Cubic CaGa2O4 from first principles

CaGa2O4 was built from ZnGa2O4 (Fd-3m) by replacing Zn by Ca.

How was it computed?
r2SCAN: meta-GGA DFT (our DFT code), gave the structure
HSE06: hybrid DFT (our DFT code), at the r2SCAN geometry
PBEsol: plane-wave DFT (our DFT code), relaxed for itself

Computing times, on virtual CPUs of a shared AMD EPYC server
Method | k-points | One run
r2SCAN (our DFT code) | 5×5×5 | 24 s on 1 CPU
PBEsol (our DFT code) | 5×5×5 | 14 s on 1 CPU
r2SCAN+rVV10 (our DFT code) | 5×5×5 | 13 s on 1 CPU
HSE06 (our DFT code) | 3×3×3 | 39 s on 1 CPU
HSE03 (VASP) | 3×3×3 | not given
RPA@r2SCAN (VASP) | n/a | not given
HSE06+BSE (VASP) | 5×5×5 | not given
One run is the wall time to compute the 14-atom cell from scratch, at fixed geometry with those k-points, plus any analysis of its bands, orbitals and charges, which differs between methods. The time of a method with +BSE in its name includes its semilocal bands and screening, but not the run whose gap it borrows. The RPA's time for a cell covers about twenty starts of its program, on the primitive cell and several k-meshes, which count as one run.

For the thermal conductivity, force constants were fitted to randomly displaced supercells, with k-meshes of their own, for the phonons' Boltzmann equation with three-phonon, four-phonon and isotope scattering. The crystal is perfect, ordered and at its 0 K volume, and conduction and scattering by electrons are left out. With r2SCAN or PBEsol, half of about 90 measured crystals came within a fifth and nine in ten within a factor of 2, not counting the softest and most anharmonic, for which no value is given. Heat that tunnels between modes is added, by Wigner's formula. A learned potential lacks long-range dipole forces, and is typically 10 to 25% from DFT.

Where are the atoms?
Cubic, Fd-3m (No. 227, origin choice 1), with a = 8.688 Å
O 32e (0.106, 0.106, 0.394)
Ca 8a (0, 0, 0)
Ga 16d (0.125, 0.125, 0.625)

What does the calculation predict?
Property | Method and value
Band gap (eV) | r2SCAN gives 3.47, HSE06 gives 4.55, PBEsol gives 2.81
Formation energy (eV/atom) | r2SCAN gives −2.367, PBEsol gives −2.230
Volume per atom (Å³) | r2SCAN gives 11.71, PBEsol gives 11.72
Mean lattice thermal conductivity at 300 K (W/(m K)) | r2SCAN gives 6.7, PBEsol gives 6.9
Mean static permittivity | PBEsol gives 11.7

In r2SCAN the gap is indirect; the valence edge is mainly O p; the conduction edge is mainly O s and Ga s. Excitons were added by the Bethe-Salpeter equation (HSE06+BSE, in VASP), on r2SCAN bands moved rigidly to the gap of HSE06. The equation's k-mesh and limited bands can put its refractive index 5% off, or 10% near the absorption edge. HSE06's gap is often 1 to 3 eV too narrow in a wide-gap crystal, and about 1 eV in a thin film, which puts the excitons too low by as much, and an index up to 15% too high. In HSE06+BSE, the mean refractive index at 589 nm is 1.95.

What is known of its stability?
At 0 K, r2SCAN finds no imaginary vibration at the zone centre. The RPA's numerical error is about 5 meV per atom in a crystal with a clear gap and 15 in one without, or at times three times that, so it doesn't resolve smaller differences. In RPA@r2SCAN (VASP), at the r2SCAN geometry, this crystal's formation energy from the elements is −2.408 eV/atom.